Relaxed structures: ZnGeP2

In ZnGeP2, one Ge atom in 8 was replaced by Ti, Re or Ir. All runs used one cell of 32 atoms, in which the atoms and the lattice relaxed.

ZnGeP2 (I-42d), relaxed in SG4 (VASP):
{"group": "I-42d", "cell": {"a": 5.421, "c": 10.655}, "sites": [["Ge", "4b", 0, 0, 0.5], ["P", "8d", 0.247, 0.75, 0.625], ["Zn", "4a", 0, 0, 0]]}

ZnGeP2 (I-42d), relaxed in r2SCAN0 (our DFT code):
{"group": "I-42d", "cell": {"a": 5.442, "c": 10.686}, "sites": [["Ge", "4b", 0, 0, 0.5], ["P", "8d", 0.2425, 0.75, 0.625], ["Zn", "4a", 0, 0, 0]]}

Ti substituting for Ge in ZnGeP2 (I-42d), 1 in 8, relaxed in r2SCAN (our DFT code):
{"group": "I-4", "cell": {"a": 7.714, "c": 21.555}, "sites": [["Ge", "2b", 0, 0, 0.5], ["Ge", "2c", 0, 0.5, 0.25], ["Ge", "2d", 0, 0.5, 0.75], ["Ge", "8g", 0.2456, 0.2462, 0.6261], ["P", "8g", 0.0001, 0.2491, 0.6892], ["P", "8g", 0.0006, 0.7526, 0.4376], ["P", "8g", 0.0032, 0.254, 0.1867], ["P", "8g", 0.0073, 0.7494, 0.9355], ["Ti", "2a", 0, 0, 0], ["Zn", "4e", 0, 0, 0.2474], ["Zn", "4f", 0, 0.5, 0.5003], ["Zn", "8g", 0.2483, 0.7498, 0.6254]]}

Ti substituting for Ge in ZnGeP2 (I-42d), 1 in 8, relaxed in PBEsol (our DFT code):
{"group": "I-4", "cell": {"a": 7.68, "c": 21.49}, "sites": [["Ge", "2b", 0, 0, 0.5], ["Ge", "2c", 0, 0.5, 0.25], ["Ge", "2d", 0, 0.5, 0.75], ["Ge", "8g", 0.2454, 0.2458, 0.626], ["P", "8g", 0.001, 0.2488, 0.4377], ["P", "8g", 0.0014, 0.7522, 0.6892], ["P", "8g", 0.0019, 0.2528, 0.1866], ["P", "8g", 0.0067, 0.7493, 0.9358], ["Ti", "2a", 0, 0, 0], ["Zn", "4e", 0, 0, 0.2473], ["Zn", "4f", 0, 0.5, 0.5004], ["Zn", "8g", 0.2484, 0.7492, 0.6251]]}

Ti substituting for Ge in ZnGeP2 (I-42d), 1 in 8, relaxed in SG4 (VASP):
{"group": "I-4", "cell": {"a": 7.666, "c": 21.429}, "sites": [["Ge", "2b", 0, 0, 0.5], ["Ge", "2c", 0, 0.5, 0.25], ["Ge", "2d", 0, 0.5, 0.75], ["Ge", "8g", 0.2448, 0.2452, 0.6262], ["P", "8g", 0.0006, 0.2482, 0.4377], ["P", "8g", 0.0014, 0.752, 0.6894], ["P", "8g", 0.0025, 0.2536, 0.1865], ["P", "8g", 0.0079, 0.7493, 0.9356], ["Ti", "2a", 0, 0, 0], ["Zn", "4e", 0, 0, 0.2469], ["Zn", "4f", 0, 0.5, 0.5003], ["Zn", "8g", 0.2485, 0.7489, 0.625]]}

Ti substituting for Ge in ZnGeP2 (I-42d), 1 in 8, relaxed in r2SCAN+D3(BJ)-ATM (our DFT code):
{"group": "I-4", "cell": {"a": 7.684, "c": 21.477}, "sites": [["Ge", "2b", 0, 0, 0.5], ["Ge", "2c", 0, 0.5, 0.25], ["Ge", "2d", 0, 0.5, 0.75], ["Ge", "8g", 0.2455, 0.2461, 0.6261], ["P", "8g", 0.0002, 0.7511, 0.6892], ["P", "8g", 0.0004, 0.7524, 0.4376], ["P", "8g", 0.003, 0.2539, 0.1867], ["P", "8g", 0.0072, 0.7491, 0.9355], ["Ti", "2a", 0, 0, 0], ["Zn", "4e", 0, 0, 0.2474], ["Zn", "4f", 0, 0.5, 0.5002], ["Zn", "8g", 0.2484, 0.7498, 0.6253]]}

Ti substituting for Ge in ZnGeP2 (I-42d), 1 in 8, relaxed in r2SCAN0 (our DFT code):
{"group": "I-4", "cell": {"a": 7.705, "c": 21.491}, "sites": [["Ge", "2b", 0, 0, 0.5], ["Ge", "2c", 0, 0.5, 0.25], ["Ge", "2d", 0, 0.5, 0.75], ["Ge", "8g", 0.2457, 0.2459, 0.6262], ["P", "8g", 0.0015, 0.2508, 0.6892], ["P", "8g", 0.0023, 0.7543, 0.4376], ["P", "8g", 0.0047, 0.2557, 0.1868], ["P", "8g", 0.0092, 0.7508, 0.9354], ["Ti", "2a", 0, 0, 0], ["Zn", "4e", 0, 0, 0.2475], ["Zn", "4f", 0, 0.5, 0.5], ["Zn", "8g", 0.2486, 0.75, 0.6253]]}

Ti substituting for Ge in ZnGeP2 (I-42d), 1 in 8, relaxed in HSE06 (our DFT code):
{"group": "I-4", "cell": {"a": 7.748, "c": 21.599}, "sites": [["Ge", "2b", 0, 0, 0.5], ["Ge", "2c", 0, 0.5, 0.25], ["Ge", "2d", 0, 0.5, 0.75], ["Ge", "8g", 0.2458, 0.246, 0.6262], ["P", "8g", 0.0015, 0.2508, 0.6891], ["P", "8g", 0.0022, 0.7541, 0.4376], ["P", "8g", 0.0045, 0.2555, 0.1868], ["P", "8g", 0.0094, 0.7514, 0.9356], ["Ti", "2a", 0, 0, 0], ["Zn", "4e", 0, 0, 0.2476], ["Zn", "4f", 0, 0.5, 0.5001], ["Zn", "8g", 0.2486, 0.7497, 0.6252]]}

Re substituting for Ge in ZnGeP2 (I-42d), 1 in 8, spin-polarized, relaxed in r2SCAN (our DFT code):
{"group": "I-4", "cell": {"a": 7.7, "c": 21.476}, "sites": [["Ge", "2b", 0, 0, 0.5], ["Ge", "2c", 0, 0.5, 0.25], ["Ge", "2d", 0, 0.5, 0.75], ["Ge", "8g", 0.2467, 0.2488, 0.6256], ["P", "8g", 0.0009, 0.7492, 0.6882], ["P", "8g", 0.0014, 0.7526, 0.4376], ["P", "8g", 0.003, 0.2529, 0.1871], ["P", "8g", 0.005, 0.7584, 0.9386], ["Re", "2a", 0, 0, 0], ["Zn", "4e", 0, 0, 0.2487], ["Zn", "4f", 0, 0.5, 0.0005], ["Zn", "8g", 0.2495, 0.7503, 0.1248]]}

Re substituting for Ge in ZnGeP2 (I-42d), 1 in 8, spin-polarized, relaxed in PBEsol (our DFT code) (doubtful):
{"group": "I-4", "cell": {"a": 7.664, "c": 21.425}, "sites": [["Ge", "2b", 0, 0, 0.5], ["Ge", "2c", 0, 0.5, 0.25], ["Ge", "2d", 0, 0.5, 0.75], ["Ge", "8g", 0.2468, 0.2493, 0.6255], ["P", "8g", 0.0009, 0.7512, 0.4377], ["P", "8g", 0.0016, 0.2517, 0.187], ["P", "8g", 0.0024, 0.7506, 0.6882], ["P", "8g", 0.0026, 0.7595, 0.9385], ["Re", "2a", 0, 0, 0], ["Zn", "4e", 0, 0, 0.2486], ["Zn", "4f", 0, 0.5, 0.0001], ["Zn", "8g", 0.2491, 0.2505, 0.3752]]}

Re substituting for Ge in ZnGeP2 (I-42d), 1 in 8, spin-polarized, relaxed in r2SCAN+D3(BJ)-ATM (our DFT code):
{"group": "I-4", "cell": {"a": 7.67, "c": 21.398}, "sites": [["Ge", "2b", 0, 0, 0.5], ["Ge", "2c", 0, 0.5, 0.25], ["Ge", "2d", 0, 0.5, 0.75], ["Ge", "8g", 0.2465, 0.2486, 0.6256], ["P", "8g", 0.0013, 0.7524, 0.4376], ["P", "8g", 0.0013, 0.7495, 0.6883], ["P", "8g", 0.0029, 0.2528, 0.187], ["P", "8g", 0.0049, 0.7578, 0.9385], ["Re", "2a", 0, 0, 0], ["Zn", "4e", 0, 0, 0.2486], ["Zn", "4f", 0, 0.5, 0.0004], ["Zn", "8g", 0.2495, 0.7503, 0.1248]]}

Re substituting for Ge in ZnGeP2 (I-42d), 1 in 8, spin-polarized, relaxed in r2SCAN0 (our DFT code):
{"group": "I-4", "cell": {"a": 7.697, "c": 21.4}, "sites": [["Ge", "2b", 0, 0, 0.5], ["Ge", "2c", 0, 0.5, 0.25], ["Ge", "2d", 0, 0.5, 0.75], ["Ge", "8g", 0.2468, 0.2478, 0.6257], ["P", "8g", 0.0007, 0.2525, 0.6882], ["P", "8g", 0.0023, 0.7543, 0.4375], ["P", "8g", 0.0046, 0.2546, 0.1871], ["P", "8g", 0.0088, 0.7573, 0.9386], ["Re", "2a", 0, 0, 0], ["Zn", "4e", 0, 0, 0.2488], ["Zn", "4f", 0, 0.5, 0.001], ["Zn", "8g", 0.2483, 0.2494, 0.8754]]}

Re substituting for Ge in ZnGeP2 (I-42d), 1 in 8, spin-polarized, relaxed in HSE06 (our DFT code):
{"group": "I-4", "cell": {"a": 7.741, "c": 21.504}, "sites": [["Ge", "2b", 0, 0, 0.5], ["Ge", "2c", 0, 0.5, 0.25], ["Ge", "2d", 0, 0.5, 0.75], ["Ge", "8g", 0.247, 0.2481, 0.6257], ["P", "8g", 0.0005, 0.2526, 0.6881], ["P", "8g", 0.0023, 0.7542, 0.4375], ["P", "8g", 0.0044, 0.2544, 0.1872], ["P", "8g", 0.0088, 0.7582, 0.9389], ["Re", "2a", 0, 0, 0], ["Zn", "4e", 0, 0, 0.249], ["Zn", "4f", 0, 0.5, 0.001], ["Zn", "8g", 0.2482, 0.2492, 0.8755]]}

Ir substituting for Ge in ZnGeP2 (I-42d), 1 in 8, spin-polarized, relaxed in r2SCAN (our DFT code):
{"group": "I-4", "cell": {"a": 7.706, "c": 21.328}, "sites": [["Ge", "2b", 0, 0, 0.5], ["Ge", "2c", 0, 0.5, 0.25], ["Ge", "2d", 0, 0.5, 0.75], ["Ge", "8g", 0.2477, 0.7483, 0.8758], ["Ir", "2a", 0, 0, 0], ["P", "8g", 0.0003, 0.2523, 0.6873], ["P", "8g", 0.0009, 0.7579, 0.9401], ["P", "8g", 0.0026, 0.752, 0.4377], ["P", "8g", 0.0033, 0.2519, 0.1871], ["Zn", "4e", 0, 0, 0.2498], ["Zn", "4f", 0, 0.5, 0.5002], ["Zn", "8g", 0.2488, 0.7499, 0.1245]]}

Ir substituting for Ge in ZnGeP2 (I-42d), 1 in 8, spin-polarized, relaxed in PBEsol (our DFT code):
{"group": "I-4", "cell": {"a": 7.676, "c": 21.259}, "sites": [["Ge", "2b", 0, 0, 0.5], ["Ge", "2c", 0, 0.5, 0.25], ["Ge", "2d", 0, 0.5, 0.75], ["Ge", "8g", 0.2468, 0.7482, 0.8759], ["Ir", "2a", 0, 0, 0], ["P", "8g", 0.001, 0.749, 0.6874], ["P", "8g", 0.0011, 0.2419, 0.9402], ["P", "8g", 0.0018, 0.7505, 0.4378], ["P", "8g", 0.0021, 0.2505, 0.1871], ["Zn", "4e", 0, 0, 0.2497], ["Zn", "4f", 0, 0.5, 0.5006], ["Zn", "8g", 0.2489, 0.7494, 0.1245]]}

Ir substituting for Ge in ZnGeP2 (I-42d), 1 in 8, spin-polarized, relaxed in r2SCAN+D3(BJ)-ATM (our DFT code):
{"group": "I-4", "cell": {"a": 7.677, "c": 21.246}, "sites": [["Ge", "2b", 0, 0, 0.5], ["Ge", "2c", 0, 0.5, 0.25], ["Ge", "2d", 0, 0.5, 0.75], ["Ge", "8g", 0.2477, 0.7482, 0.8758], ["Ir", "2a", 0, 0, 0], ["P", "8g", 0.0001, 0.2521, 0.6874], ["P", "8g", 0.0008, 0.7575, 0.94], ["P", "8g", 0.0024, 0.7518, 0.4377], ["P", "8g", 0.0032, 0.2517, 0.1871], ["Zn", "4e", 0, 0, 0.2498], ["Zn", "4f", 0, 0.5, 0.5003], ["Zn", "8g", 0.2488, 0.7499, 0.1245]]}
